Relaxed structures: Cd4SeTe3

The crystal structure of Cd4SeTe3 was changed from Cm to R3m or Pmm2. The composition was held, and the atoms and the lattice relaxed within each structure's symmetry.

Cd4SeTe3 (Cm), relaxed in r2SCAN (VASP):
{"group": "Cm", "cell": {"a": 16.893, "b": 4.566, "c": 7.889, "beta": 117.82}, "sites": [["Cd", "2a", 0.2496, 0, 0.5809], ["Cd", "2a", 0.2583, 0.5, 0.0949], ["Cd", "2a", 0.4925, 0, 0.17], ["Cd", "2a", 0.5, 0.5, 0.6543], ["Se", "2a", 0.4383, 0.5, 0.2721], ["Te", "2a", 0.183, 0.5, 0.3491], ["Te", "2a", 0.1903, 0, 0.8595], ["Te", "2a", 0.438, 0, 0.7692]]}

Cd4SeTe3 (Cm), relaxed in LDA (CP2K):
{"group": "Cm", "cell": {"a": 16.632, "b": 4.488, "c": 7.754, "beta": 117.78}, "sites": [["Cd", "2a", 0.2497, 0, 0.5813], ["Cd", "2a", 0.2586, 0.5, 0.0951], ["Cd", "2a", 0.4927, 0, 0.1704], ["Cd", "2a", 0.4999, 0.5, 0.6539], ["Se", "2a", 0.4382, 0.5, 0.2717], ["Te", "2a", 0.1829, 0.5, 0.3489], ["Te", "2a", 0.19, 0, 0.8595], ["Te", "2a", 0.4379, 0, 0.7692]]}

Cd4SeTe3 (R3m), relaxed in LDA (CP2K):
{"group": "R3m", "cell": {"a": 4.492, "c": 43.955}, "sites": [["Cd", "3a", 0, 0, 0.2538], ["Cd", "3a", 0, 0, 0.5011], ["Cd", "3a", 0, 0, 0.7487], ["Cd", "3a", 0, 0, 0.9963], ["Se", "3a", 0, 0, 0.9368], ["Te", "3a", 0, 0, 0.1902], ["Te", "3a", 0, 0, 0.4378], ["Te", "3a", 0, 0, 0.6853]]}

Cd4SeTe3 (Pmm2), relaxed in PBE (VASP):
{"group": "Pmm2", "cell": {"a": 4.61, "b": 9.224, "c": 6.499}, "sites": [["Cd", "1a", 0, 0, 0.9767], ["Cd", "1b", 0, 0.5, 0.0073], ["Cd", "2h", 0.5, 0.2384, 0.5084], ["Se", "1c", 0.5, 0, 0.7509], ["Te", "1d", 0.5, 0.5, 0.7488], ["Te", "2g", 0, 0.2429, 0.2498]]}
